Relaxed structures: Hf5C2N3

The amount of W in Hf5C2N3 was varied, by putting it in place of one Hf atom (site 3 of 3) in cells of 30, 20 and 10 atoms. In each cell the atoms and the lattice relaxed.

W substituting for Hf (site 3 of 3) in Hf5C2N3 (C2/m), 6.67% W, relaxed in PBEsol (Quantum ESPRESSO):
{"group": "C2/m", "cell": {"a": 10.634, "b": 9.621, "c": 7.85, "beta": 119.79}, "sites": [["C", "4i", 0.1987, 0, 0.2956], ["C", "8j", 0.2006, 0.333, 0.2979], ["Hf", "4g", 0, 0.3295, 0], ["Hf", "4i", 0.1034, 0.5, 0.4022], ["Hf", "4i", 0.1986, 0, 0.7993], ["Hf", "8j", 0.1006, 0.1658, 0.3969], ["Hf", "8j", 0.2029, 0.3343, 0.7996], ["N", "2c", 0, 0, 0.5], ["N", "4h", 0, 0.3321, 0.5], ["N", "4i", 0.0998, 0.5, 0.9007], ["N", "8j", 0.1017, 0.1682, 0.9014], ["W", "2a", 0, 0, 0]]}

W substituting for Hf (site 3 of 3) in Hf5C2N3 (C2/m), 10% W, relaxed in PBEsol (Quantum ESPRESSO):
{"group": "P-1", "cell": {"a": 5.546, "b": 6.413, "c": 7.113, "alpha": 102.92, "beta": 97.24, "gamma": 106.83}, "sites": [["C", "2i", 0.1024, 0.9514, 0.7045], ["C", "2i", 0.1035, 0.4515, 0.7025], ["Hf", "1c", 0, 0.5, 0], ["Hf", "2i", 0.1939, 0.3957, 0.3953], ["Hf", "2i", 0.1953, 0.9, 0.4], ["Hf", "2i", 0.3927, 0.296, 0.7998], ["Hf", "2i", 0.4024, 0.8018, 0.802], ["N", "2i", 0.3008, 0.8479, 0.0997], ["N", "2i", 0.3016, 0.3528, 0.099], ["N", "2i", 0.4999, 0.2502, 0.4989], ["W", "1a", 0, 0, 0]]}

W substituting for Hf (site 3 of 3) in Hf5C2N3 (C2/m), 20% W, relaxed in PBEsol (Quantum ESPRESSO):
10
Lattice="0 -3.1934 0 -5.277 1.5967 0.0193 -1.4143 1.5967 -6.7424" pbc="T T T"
N -2.847 1.597 -6.059
Hf -4.341 0 -5.409
C -5.725 1.597 -4.729
Hf -1.88 -1.597 -4.071
N -3.346 0 -3.362
Hf -4.811 1.597 -2.652
C -0.967 -1.597 -1.994
Hf -2.351 0 -1.314
N -3.844 -1.597 -0.664
W 0 -1.597 0
